Relaxed structures: SnPtSSe3

One point defect at a time was put into SnPtSSe3: Sn-on-S antisite; Sn vacancy; S interstitial. The perfect cell has 24 atoms. Its lattice was held, and the atoms relaxed.

SnPtSSe3 (P3m1), relaxed in PBE+D3(BJ) (VASP):
{"group": "P3m1", "cell": {"a": 3.77, "c": 10.672}, "sites": [["Pt", "1b", "1/3", "2/3", 0.9948], ["S", "1c", "2/3", "1/3", 0.6467], ["Se", "1a", 0, 0, 0.3586], ["Se", "1a", 0, 0, 0.8752], ["Se", "1c", "2/3", "1/3", 0.1149], ["Sn", "1b", "1/3", "2/3", 0.5099]]}

A neutral Sn-on-S antisite in SnPtSSe3 (P3m1), 24-atom cell, relaxed in PBE+D3(BJ) (VASP):
{"group": "P3m1", "cell": {"a": 7.54, "c": 10.672}, "sites": [["Pt", "1b", "1/3", "2/3", 0.0064], ["Pt", "3d", 0.3336, 0.1668, 0.0019], ["S", "3d", 0.0055, 0.5027, 0.3555], ["Se", "1a", 0, 0, 0.8798], ["Se", "1c", "2/3", "1/3", 0.1236], ["Se", "1c", "2/3", "1/3", 0.6453], ["Se", "3d", 0.0015, 0.5008, 0.8834], ["Se", "3d", 0.1633, 0.3267, 0.124], ["Se", "3d", 0.1705, 0.341, 0.6514], ["Sn", "1a", 0, 0, 0.3104], ["Sn", "1b", "1/3", "2/3", 0.4916], ["Sn", "3d", 0.3334, 0.1667, 0.4981]]}

A neutral Sn vacancy in SnPtSSe3 (P3m1), 24-atom cell, relaxed in PBE+D3(BJ) (VASP):
{"group": "P3m1", "cell": {"a": 7.54, "c": 10.672}, "sites": [["Pt", "1a", 0, 0, 0.0039], ["Pt", "3d", 0.5, 0, 0.0037], ["S", "1c", "2/3", "1/3", 0.3555], ["S", "3d", 0.1675, 0.3351, 0.3577], ["Se", "1b", "1/3", "2/3", 0.1337], ["Se", "1b", "1/3", "2/3", 0.648], ["Se", "1c", "2/3", "1/3", 0.8717], ["Se", "3d", 0.167, 0.3341, 0.884], ["Se", "3d", 0.3313, 0.1656, 0.6437], ["Se", "3d", 0.3344, 0.1672, 0.1231], ["Sn", "3d", 0.0066, 0.5033, 0.4868]]}

A neutral S interstitial in SnPtSSe3 (P3m1), 24-atom cell, relaxed in PBE+D3(BJ) (VASP):
25
Lattice="3.7699 -6.5297 0 -7.5399 0 0 0 0 -10.6715" pbc="T T T"
Pt 1.863 -3.318 -10.669
Pt -3.802 -0.064 -10.654
Pt -0.012 -0.064 -10.65
Se -3.788 -4.403 -9.4
Se -0.025 -4.401 -9.402
Se -1.905 -1.153 -9.419
Se -5.679 -1.148 -9.403
Se -1.868 -5.333 -7.064
Se -3.643 -2.003 -7.123
Se 1.907 -5.353 -6.982
Se 0.029 -2.019 -7.049
Sn -5.531 -2.991 -5.679
Sn -1.816 -3.076 -5.475
Sn -0.018 -6.388 -5.396
Sn -3.704 -6.321 -5.332
S -5.622 -0.981 -4.01
S -1.849 -0.932 -3.968
S -3.366 -4.251 -3.909
S -0.393 -4.452 -3.721
S 1.644 -4.168 -3.583
Se -1.921 -5.516 -1.257
Se -3.796 -2.226 -1.3
Se -0.016 -2.223 -1.291
Se 1.863 -5.52 -1.204
Pt -1.908 -3.319 -0.019
